Crystal record: Bi2P2Te4I3Br (Cm)

Bi2P2Te4I3Br was derived from BiAsSe2I2 (Pm) by replacing As by P, then replacing Se by Te, then replacing 25% of the I by Br in an ordered pattern.

Structure relaxed by r2SCAN+D3(BJ) in our DFT code. Also run on that structure: G0W0@r2SCAN (VASP).

Computing times, on virtual CPUs of a shared AMD EPYC server
Method | k-points | One run
r2SCAN+D3(BJ) (our DFT code) | 4×4×4 | 3.4 min on 1 CPU
r2SCAN+rVV10 (VASP) | 4×4×4 | not given
B3PW91 (VASP) | 2×2×2 | not given
HSE06+D3(BJ) (our DFT code) | 2×2×2 | 70 s on 1 CPU
G0W0@r2SCAN (VASP) | 2×2×2 | not given
evGW@r2SCAN (VASP) | 2×2×2 | not given
One run is the wall time to compute the 12-atom cell from scratch, at fixed geometry with those k-points, plus any analysis of its bands, orbitals and charges, which differs between methods. Semilocal runs correct the energies, forces and stresses of HSE06+D3(BJ) (our DFT code) for a coarse k-mesh, and a single run's time leaves them out.

The G0W0@r2SCAN k-mesh misses a band edge, which was reached by a step of 0.21 eV along the r2SCAN+D3(BJ) bands. Spin-orbit coupling is left out of the properties listed below, though the crystal holds Bi, I and Te. The formation energy's elemental references include the Br2 molecule, the I2 molecule and orthorhombic P.

The crystal is monoclinic, Cm (No. 8), with a = 13.645 Å, b = 8.210 Å, c = 9.855 Å, β = 131.6°. Its sites are P 4b (0.2880, 0.254, 0.566); Te 2a (0.9496, 0, 0.665), 2a (0.4485, 0, 0.660), 4b (0.2846, 0.250, 0.822); Br 2a (0.0500, 0, 0.354); I 2a (0.5511, 0, 0.370), 4b (0.2327, 0.250, 0.166); Bi 2a (0.0085, 0, 0.032), 2a (0.5061, 0, 0.018).

Band gap (eV): r2SCAN+D3(BJ) gives 0.74, G0W0@r2SCAN gives 1.07
Formation energy (eV/atom): r2SCAN+D3(BJ) gives −0.298
Volume per atom (Å³): r2SCAN+D3(BJ) gives 34.39

In r2SCAN+D3(BJ) the gap is nearly direct in this ordered cell; the valence edge is mainly Te p. evGW@r2SCAN tends to overestimate gaps. The self-consistent evGW@r2SCAN in the program VASP gives a band gap of 1.18 eV. The hybrid B3PW91 in the program VASP disagrees on the band gap, giving 1.39 eV. The hybrid HSE06+D3(BJ) in our DFT code disagrees on the volume per atom, giving 31.61 Å³.

At 0 K, r2SCAN+D3(BJ) finds no imaginary vibration at the zone centre.